Monoclinic C4H5N3O2Se from first principles

C4H5N3O2Se was built from C4H5N3O2S (P21/m) by replacing S by Se.

HSE06+D3: hybrid DFT (VASP), gave the structure
r2SCAN+D3(BJ): meta-GGA DFT (our DFT code), relaxed for itself
SevenNet-0+D3(BJ): machine-learned potential, relaxed for itself

Computing times, on virtual CPUs of a shared AMD EPYC server
Method | k-points | One run
HSE06+D3 (VASP) | 3×3×3 | not given
r2SCAN+D3(BJ) (our DFT code) | 3×3×3 | 43 s on 1 CPU
r2SCAN+D4 (VASP) | 3×3×3 | not given
TASK (VASP) | 3×3×3 | not given
N12-SX (VASP) | 2×2×2 | not given
HSE06+BSE (VASP) | 5×5×5 | not given
SevenNet-0+D3(BJ) | n/a | under 1 s on 1 CPU
One run is the wall time to compute the 30-atom cell from scratch, at fixed geometry with those k-points, plus any analysis of its bands, orbitals and charges, which differs between methods. Semilocal runs correct the energies, forces and stresses of HSE06+D3 (VASP) for a coarse k-mesh, and a single run's time leaves them out. The time of a method with +BSE in its name includes its semilocal bands and screening, but not the run whose gap it borrows.

The formation energy's elemental references include diamond-cubic C. HSE06+D3 (VASP): In tests on layered crystals, this functional mostly had a layer's own lattice within 1%, but put the layers 2 to 3% too far apart. The HSE06+D3 k-mesh is coarse, which can put its gap about 0.05 eV off.

Monoclinic, P21/m (No. 11), with a = 6.979 Å, b = 6.558 Å, c = 7.640 Å, β = 111.9°
H 2e (0.090, 3/4, 0.501), 2e (0.219, 3/4, 0.214), 2e (0.190, 1/4, 0.422), 4f (0.407, 0.114, 0.578)
C 2e (0.327, 1/4, 0.886), 2e (0.004, 1/4, 0.649), 2e (0.062, 3/4, 0.207), 2e (0.312, 1/4, 0.561)
N 2e (0.216, 1/4, 0.700), 2e (0.467, 3/4, 0.057), 2e (0.635, 1/4, 0.127)
O 2e (0.545, 1/4, 0.241), 2e (0.827, 1/4, 0.183)
Se 2e (0.158, 1/4, 0.024)

Property | HSE06+D3 | r2SCAN+D3(BJ) | SevenNet-0+D3(BJ)
Band gap (eV) | 3.47 | 2.60 | n/a
Formation energy (eV/atom) | n/a | −0.051 | −0.083
Volume per atom (Å³) | 10.81 | 10.44 | 10.80
Harmonic-mean hole mass (m_e) | n/a | 3.25 | n/a
Highest TO phonon at Γ (cm⁻¹) | n/a | n/a | 3324

In HSE06+D3 the gap is nearly direct. r2SCAN+D4 in the program VASP disagrees on the harmonic-mean hole mass, giving 4.33 m_e. Excitons were added by the Bethe-Salpeter equation (HSE06+BSE, in VASP), on r2SCAN bands moved rigidly to the gap of HSE06+D3. In tests, such excitons' binding energies lay 10 to 90% above those of published calculations. The ions are held still. In a polar crystal their screening weakens the real binding, at times severalfold if it is well under 1 eV. HSE06's gap is often 1 to 3 eV too narrow in a wide-gap crystal, and about 1 eV in a thin film, which puts the excitons too low by as much, and an index up to 15% too high. In HSE06+BSE, the lowest direct exciton's binding energy is 2.05 eV and the lowest bright exciton's energy is 2.47 eV. The binding energy counts from the smallest direct gap, and that exciton is dark or weak.

At 0 K, rVV10 in our DFT code finds no imaginary vibration at the zone centre, though SevenNet-0+D3(BJ) finds almost no stiffness against one strain.